Relaxed structures: TiNb2Si6

In TiNb2Si6, every Nb atom was replaced by V, Mo or Ta. Each began in the structure of TiNb2Si6, and the atoms and the lattice relaxed within its symmetry.

TiNb2Si6 (C222), relaxed in BEEF-vdW (VASP):
{"group": "C222", "cell": {"a": 4.765, "b": 8.283, "c": 6.594}, "sites": [["Nb", "4k", 0.25, 0.25, 0.6667], ["Si", "4g", 0, 0.3438, 0], ["Si", "8l", 0.2444, 0.4199, 0.331], ["Ti", "2a", 0, 0, 0]]}

TiV2Si6 (C222), relaxed in BEEF-vdW (VASP):
{"group": "C222", "cell": {"a": 4.619, "b": 7.965, "c": 6.413}, "sites": [["Si", "4g", 0, 0.3401, 0], ["Si", "8l", 0.2443, 0.4165, 0.3367], ["Ti", "2a", 0, 0, 0], ["V", "4k", 0.25, 0.25, 0.6678]]}

TiV2Si6 (C222), relaxed in r2SCAN+SOC (our DFT code):
{"group": "C222", "cell": {"a": 4.602, "b": 7.935, "c": 6.388}, "sites": [["Si", "4g", 0, 0.3404, 0], ["Si", "8l", 0.2439, 0.4163, 0.337], ["Ti", "2a", 0, 0, 0], ["V", "4k", 0.25, 0.25, 0.6678]]}

TiMo2Si6 (C222), relaxed in BEEF-vdW (VASP):
{"group": "C222", "cell": {"a": 4.694, "b": 8.081, "c": 6.484}, "sites": [["Mo", "4k", 0.25, 0.25, 0.6682], ["Si", "4g", 0, 0.3428, 0], ["Si", "8l", 0.2433, 0.4175, 0.3315], ["Ti", "2a", 0, 0, 0]]}

TiMo2Si6 (C222), relaxed in r2SCAN+SOC (our DFT code):
{"group": "C222", "cell": {"a": 4.678, "b": 8.05, "c": 6.457}, "sites": [["Mo", "4k", 0.25, 0.25, 0.6686], ["Si", "4g", 0, 0.3434, 0], ["Si", "8l", 0.2425, 0.4171, 0.3316], ["Ti", "2a", 0, 0, 0]]}

TiTa2Si6 (C222), relaxed in BEEF-vdW (VASP):
{"group": "C222", "cell": {"a": 4.759, "b": 8.274, "c": 6.586}, "sites": [["Si", "4g", 0, 0.3436, 0], ["Si", "8l", 0.2444, 0.4205, 0.3302], ["Ta", "4k", 0.25, 0.25, 0.6658], ["Ti", "2a", 0, 0, 0]]}

TiTa2Si6 (C222), relaxed in r2SCAN+SOC (our DFT code):
{"group": "C222", "cell": {"a": 4.742, "b": 8.244, "c": 6.56}, "sites": [["Si", "4g", 0, 0.3439, 0], ["Si", "8l", 0.2439, 0.4205, 0.3306], ["Ta", "4k", 0.25, 0.25, 0.6658], ["Ti", "2a", 0, 0, 0]]}

TiV2Si6 (C222), held on the lattice of TiNb2Si6, relaxed in r2SCAN (our DFT code):
{"group": "C222", "cell": {"a": 4.757, "b": 8.27, "c": 6.574}, "sites": [["Si", "4g", 0, 0.3424, 0], ["Si", "8l", 0.2432, 0.4159, 0.338], ["Ti", "2a", 0, 0, 0], ["V", "4k", 0.25, 0.25, 0.6675]]}

TiV2Si6 (C222), held on the lattice of TiNb2Si6, relaxed in PBEsol (our DFT code):
{"group": "C222", "cell": {"a": 4.735, "b": 8.228, "c": 6.561}, "sites": [["Si", "4g", 0, 0.3409, 0], ["Si", "8l", 0.2448, 0.4159, 0.3374], ["Ti", "2a", 0, 0, 0], ["V", "4k", 0.25, 0.25, 0.6674]]}

TiV2Si6 (C222), held on the lattice of TiNb2Si6, relaxed in BEEF-vdW (VASP):
{"group": "C222", "cell": {"a": 4.765, "b": 8.283, "c": 6.595}, "sites": [["Si", "4g", 0, 0.3416, 0], ["Si", "8l", 0.244, 0.4161, 0.3375], ["Ti", "2a", 0, 0, 0], ["V", "4k", 0.25, 0.25, 0.6675]]}

TiV2Si6 (C222), held on the lattice of TiNb2Si6, relaxed in r2SCAN+SOC (our DFT code):
{"group": "C222", "cell": {"a": 4.757, "b": 8.269, "c": 6.575}, "sites": [["Si", "4g", 0, 0.3423, 0], ["Si", "8l", 0.2432, 0.4159, 0.338], ["Ti", "2a", 0, 0, 0], ["V", "4k", 0.25, 0.25, 0.6675]]}
